Relaxed structures: HfPd3Al2

In HfPd3Al2, one Pd atom in 18 (next to 7 Al, 1 Hf and 6 Pd) was replaced by In or Au. All runs used one cell of 36 atoms, in which the atoms and the lattice relaxed.

HfPd3Al2 (P-3m1), relaxed in PBEsol:
{"group": "P-3m1", "cell": {"a": 4.417, "c": 10.959}, "sites": [["Al", "1a", 0, 0, 0], ["Al", "1b", 0, 0, 0.5], ["Al", "2d", "1/3", "2/3", 0.6639], ["Hf", "2d", "1/3", "2/3", 0.171], ["Pd", "2c", 0, 0, 0.2689], ["Pd", "2d", "1/3", "2/3", 0.4231], ["Pd", "2d", "1/3", "2/3", 0.921]]}

In substituting for Pd (next to 7 Al, 1 Hf and 6 Pd) in HfPd3Al2 (P-3m1), 1 in 18, relaxed in r2SCAN:
{"group": "P31m", "cell": {"a": 7.697, "c": 11.154}, "sites": [["Al", "1a", 0, 0, 0.6782], ["Al", "2b", "1/3", "2/3", 0.6629], ["Al", "3c", 0, 0.3469, 0.3246], ["Al", "3c", 0, 0.6391, 0.5098], ["Al", "3c", 0, 0.6667, 0.0002], ["Hf", "1a", 0, 0, 0.1636], ["Hf", "2b", "1/3", "2/3", 0.1679], ["Hf", "3c", 0, 0.3351, 0.8277], ["In", "1a", 0, 0, 0.4261], ["Pd", "1a", 0, 0, 0.919], ["Pd", "2b", "1/3", "2/3", 0.423], ["Pd", "2b", "1/3", "2/3", 0.9181], ["Pd", "3c", 0, 0.3164, 0.5729], ["Pd", "3c", 0, 0.3345, 0.0704], ["Pd", "3c", 0, 0.6657, 0.7351], ["Pd", "3c", 0, 0.6746, 0.2825]]}

In substituting for Pd (next to 7 Al, 1 Hf and 6 Pd) in HfPd3Al2 (P-3m1), 1 in 18, relaxed in PBEsol:
{"group": "P31m", "cell": {"a": 7.661, "c": 11.115}, "sites": [["Al", "1a", 0, 0, 0.6789], ["Al", "2b", "1/3", "2/3", 0.6641], ["Al", "3c", 0, 0.3464, 0.324], ["Al", "3c", 0, 0.6399, 0.509], ["Al", "3c", 0, 0.6667, 0.0004], ["Hf", "1a", 0, 0, 0.1639], ["Hf", "2b", "1/3", "2/3", 0.1682], ["Hf", "3c", 0, 0.3351, 0.8278], ["In", "1a", 0, 0, 0.426], ["Pd", "1a", 0, 0, 0.9199], ["Pd", "2b", "1/3", "2/3", 0.4231], ["Pd", "2b", "1/3", "2/3", 0.9192], ["Pd", "3c", 0, 0.3171, 0.5735], ["Pd", "3c", 0, 0.3344, 0.0702], ["Pd", "3c", 0, 0.6658, 0.7347], ["Pd", "3c", 0, 0.6739, 0.2812]]}

Au substituting for Pd (next to 7 Al, 1 Hf and 6 Pd) in HfPd3Al2 (P-3m1), 1 in 18, relaxed in r2SCAN:
{"group": "P31m", "cell": {"a": 7.695, "c": 11.037}, "sites": [["Al", "1a", 0, 0, 0.6675], ["Al", "2b", "1/3", "2/3", 0.6632], ["Al", "3c", 0, 0.3366, 0.3356], ["Al", "3c", 0, 0.6603, 0.5007], ["Al", "3c", 0, 0.6665, 0.9995], ["Au", "1a", 0, 0, 0.4249], ["Hf", "1a", 0, 0, 0.1676], ["Hf", "2b", "1/3", "2/3", 0.1699], ["Hf", "3c", 0, 0.3343, 0.8297], ["Pd", "1a", 0, 0, 0.9202], ["Pd", "2b", "1/3", "2/3", 0.4222], ["Pd", "2b", "1/3", "2/3", 0.9205], ["Pd", "3c", 0, 0.3328, 0.0801], ["Pd", "3c", 0, 0.3347, 0.5784], ["Pd", "3c", 0, 0.6661, 0.2681], ["Pd", "3c", 0, 0.6675, 0.7306]]}

Au substituting for Pd (next to 7 Al, 1 Hf and 6 Pd) in HfPd3Al2 (P-3m1), 1 in 18, relaxed in PBEsol:
{"group": "P31m", "cell": {"a": 7.657, "c": 11.007}, "sites": [["Al", "1a", 0, 0, 0.3313], ["Al", "2b", "1/3", "2/3", 0.3357], ["Al", "3c", 0, 0.3335, 0.0004], ["Al", "3c", 0, 0.3398, 0.4991], ["Al", "3c", 0, 0.6634, 0.6658], ["Au", "1a", 0, 0, 0.5747], ["Hf", "1a", 0, 0, 0.832], ["Hf", "2b", "1/3", "2/3", 0.8299], ["Hf", "3c", 0, 0.6657, 0.1706], ["Pd", "1a", 0, 0, 0.0788], ["Pd", "2b", "1/3", "2/3", 0.0785], ["Pd", "2b", "1/3", "2/3", 0.5774], ["Pd", "3c", 0, 0.3326, 0.2696], ["Pd", "3c", 0, 0.3337, 0.731], ["Pd", "3c", 0, 0.6659, 0.4221], ["Pd", "3c", 0, 0.6672, 0.9215]]}
